Crystal record: V2RuPt (Pmmm)

This crystal was derived from VPt (P4/mmm) by making a 1 + 1 superlattice of Pt and Ru (100) planes.

The geometry is from r2SCAN (VASP, 500 eV cutoff) under symmetry constraints. Single-point runs followed with RPA@r2SCAN (VASP). Values from PBEsol (VASP) follow a separate relaxation.

Computing times, on virtual CPUs of a shared AMD EPYC server
Method | k-points | One run
r2SCAN (VASP) | 14×10×7 | not given
r2SCAN (GPAW) | 14×10×7 | 1.7 min on 8 CPUs
PBEsol (VASP) | 14×10×7 | not given
SCAN+rVV10 (VASP) | 14×10×7 | not given
LAK (VASP) | 14×10×7 | not given
RPA@r2SCAN (VASP) | n/a | not given
One run is the wall time to compute the 4-atom cell from scratch, at fixed geometry with those k-points, plus any analysis of its bands, orbitals and charges, which differs between methods. The RPA's time for a cell covers about twenty starts of its program, on the primitive cell and several k-meshes, which count as one run.

A machine-learned potential finds that this structure, once disturbed, distorts and gains at least 17 meV per atom. The RPA's numerical error is about 5 meV per atom in a crystal with a clear gap and 15 in one without, or at times three times that, so it doesn't resolve smaller differences. The density of states is a broadened average over interpolated bands, and can be 20% or more from the value at the Fermi level itself.

Formation energy (eV/atom): r2SCAN gives −0.393, PBEsol gives −0.355, RPA@r2SCAN gives −0.388
Volume per atom (Å³): r2SCAN gives 13.79, PBEsol gives 13.52
Bulk modulus (GPa): PBEsol gives 267
Density of states within 0.4 eV of E_F (states/eV per atom): r2SCAN gives 1.11, PBEsol gives 1.16
Shear modulus (GPa): PBEsol gives 81

It has no band gap in r2SCAN, and the states at the Fermi level are mainly V d.

At 0 K, PBEsol finds no imaginary vibration at the zone centre, though the machine-learned potential SevenNet-l3i5 finds it unstable, with imaginary vibration at the zone centre (down to 55i cm⁻¹).

data_V2RuPt
_symmetry_space_group_name_H-M 'Pmmm'
_symmetry_Int_Tables_number 47
_cell_length_a 2.753
_cell_length_b 3.637
_cell_length_c 5.507
_cell_angle_alpha 90
_cell_angle_beta 90
_cell_angle_gamma 90
loop_
_atom_site_label
_atom_site_fract_x
_atom_site_fract_y
_atom_site_fract_z
V1 0 0 0.2381
Ru1 0.5 0.5 0
Pt1 0.5 0.5 0.5